Monoclinic Be2Zn5Hg3Te10 from first principles

Be2Zn5Hg3Te10 was derived from BeZn4Te5 (R3m; itself made from ZnTe by substitution) by replacing 37.5% of the Zn by Hg in an ordered pattern.

Method
Structure relaxed by r2SCAN in the program VASP. Also run on that structure: the hybrid HSE06 (VASP).

Computing times, on virtual CPUs of a shared Intel Xeon server
Method | k-points | One run
r2SCAN (VASP) | 5×3×1 | 5.6 min on 8 CPUs
LC-ωPBE (VASP) | 3×2×1 | 5.6 min on 12 CPUs
HSE06 (VASP) | 3×2×1 | 3.5 min on 12 CPUs
One run is the wall time to compute the 20-atom cell from scratch, at fixed geometry with those k-points, plus any analysis of its bands, orbitals and charges, which differs between methods.

Spin-orbit coupling is left out of the properties listed below, though the crystal holds Hg and Te. Optical values are for the mean permittivity over polarisations, from direct transitions, broadened by 0.1 eV or more, and lack excitons, local fields and phonons. They have a k-mesh of their own (8×4×2), which can leave them a few per cent off. For HSE06 they come from the transitions of r2SCAN, all moved by the difference between the direct gaps, which can jump by a few tenths of an eV where that gap changes its k-point or its bands. The onset of absorption is not the band gap. In tests on known crystals, it was typically 23% too low in PBEsol and 8% too low in r2SCAN, but 9% too high with the hybrid HSE06.

Structure
The crystal is monoclinic (Pm). Its primitive cell in extended XYZ format, in Å:
20
Lattice="4.356 0 0 0 -7.5526 0.0097 0 2.5404 -17.8319" pbc="T T T"
Be 2.178 1.243 -8.856
Be 0 -2.48 -8.897
Zn 0 -5.073 -1.824
Zn 2.178 -1.211 -1.886
Zn 0 0.011 -5.465
Zn 2.178 -1.265 -12.322
Zn 2.178 -3.737 -16.058
Hg 2.178 -3.79 -5.399
Hg 0 -4.991 -12.274
Hg 0 -0.001 -16.006
Te 0 0.006 -2.822
Te 2.178 -3.771 -2.6
Te 2.178 -6.401 -6.405
Te 0 -2.397 -6.474
Te 0 -5.019 -9.469
Te 2.178 -1.257 -9.66
Te 0 -0.084 -13.206
Te 2.178 -3.648 -13.424
Te 2.178 1.403 -17.077
Te 0 -2.612 -17.019

Properties
Method | Band gap (eV) | Formation energy (eV/atom) | Volume per atom (Å³) | Onset of strong absorption (10 per μm), in eV
r2SCAN | 1.05 | −0.393 | 29.33 | 2.21
HSE06 | 1.51 | n/a | n/a | 2.43

In r2SCAN the gap is direct in this ordered cell; the valence edge is mainly Te p; the conduction edge is mainly Te s, Hg s and Zn s. LC-ωPBE typically makes a semiconductor's gap 4.5 eV too wide. The hybrid LC-ωPBE in the program VASP disagrees on the band gap, giving 6.06 eV. WC in the program Quantum ESPRESSO disagrees on the band gap, giving 0.53 eV.

Stability
At 0 K, the machine-learned potential PET-OMAD-S finds no imaginary vibration in a supercell of 40 atoms. Its r2SCAN energy of mixing from BeZn4Te5 and BeHg4Te5 in the R3m structure is +7 meV/atom.